Relaxed structures: WMoRu6

One point defect at a time was put into WMoRu6: Ru vacancy (site 2 of 2); W-on-Ru antisite (site 2 of 2). The perfect cell has 24 atoms. Its lattice was held, and the atoms relaxed.

A neutral W-on-Ru antisite (site 2 of 2) in WMoRu6 (P-6m2), 24-atom cell, relaxed in PBEsol (VASP):
24
Lattice="-2.7204 4.7119 4.3161 -2.7204 -4.7119 4.3161 5.4408 0 4.3161" pbc="T T T"
Ru -1.369 0.783 2.176
Ru 1.369 0.774 2.155
Ru -1.36 -2.328 4.302
Ru 1.36 -2.328 4.33
Ru -2.725 0.009 4.336
W 0 0.014 4.316
Ru 2.725 0.009 4.296
W 5.384 -0.012 4.343
Ru -1.367 2.395 4.308
Mo -2.724 -1.604 6.381
Ru -0.007 -1.581 6.472
Mo 2.72 -1.574 6.474
Ru -4.078 0.763 6.49
Ru -1.369 0.774 6.477
Ru 1.369 0.783 6.456
Ru -2.714 3.131 6.477
Ru 2.72 3.131 6.474
Mo 0.004 3.108 6.567
Ru 1.354 -2.356 8.629
Ru -1.354 -2.317 8.641
W -2.72 0.028 8.632
W 0.056 -0.012 8.605
Ru 1.367 2.356 8.635
Ru -1.363 0.763 10.775
